Relaxed structures: Nb2RuIr3

In Nb2RuIr3, a fraction x of the Ru atoms was replaced by Mn. Every composition used one cell of 12 atoms with 2 of these sites, and the atoms and the lattice relaxed.

Nb2RuIr3 (P2/m), relaxed in r2SCAN:
{"group": "P2/m", "cell": {"a": 3.899, "b": 3.885, "c": 6.307, "beta": 107.99}, "sites": [["Ir", "1e", 0.5, 0.5, 0], ["Ir", "2n", 0.1648, 0.5, 0.3296], ["Nb", "2m", 0.3452, 0, 0.6905], ["Ru", "1a", 0, 0, 0]]}

Nb2RuIr3 (started in P2/m), relaxed in PBEsol (doubtful: it relaxed to a cell whose proportions differ from the given one's by over 8%):
{"group": "Cmmm", "cell": {"a": 3.878, "b": 11.921, "c": 3.87}, "sites": [["Ir", "2c", 0, 0.5, 0.5], ["Ir", "4j", 0, 0.1648, 0.5], ["Nb", "4i", 0, 0.3446, 0], ["Ru", "2a", 0, 0, 0]]}

Nb4MnRuIr6 (C2/m), spin-polarized, relaxed in PBEsol (doubtful: it relaxed to a cell whose proportions differ from the given one's by over 8%):
{"group": "C2/m", "cell": {"a": 7.756, "b": 7.688, "c": 6.238, "beta": 108.09}, "sites": [["Ir", "4e", 0.25, 0.25, 0], ["Ir", "8j", 0.0819, 0.2473, 0.3274], ["Mn", "2a", 0, 0, 0], ["Nb", "4i", 0.1713, 0, 0.691], ["Nb", "4i", 0.1734, 0.5, 0.688], ["Ru", "2b", 0, 0.5, 0]]}

Nb2MnIr3 (P2/m), spin-polarized, relaxed in r2SCAN:
{"group": "P2/m", "cell": {"a": 4.007, "b": 3.767, "c": 6.35, "beta": 108.37}, "sites": [["Ir", "1e", 0.5, 0.5, 0], ["Ir", "2n", 0.1646, 0.5, 0.3293], ["Mn", "1a", 0, 0, 0], ["Nb", "2m", 0.3389, 0, 0.6776]]}

Nb2MnIr3 (P2/m), spin-polarized, relaxed in PBEsol (doubtful: it relaxed to a cell whose proportions differ from the given one's by over 8%):
{"group": "P2/m", "cell": {"a": 3.866, "b": 3.819, "c": 6.215, "beta": 108.1}, "sites": [["Ir", "1e", 0.5, 0.5, 0], ["Ir", "2n", 0.1629, 0.5, 0.3258], ["Mn", "1a", 0, 0, 0], ["Nb", "2m", 0.3453, 0, 0.6905]]}
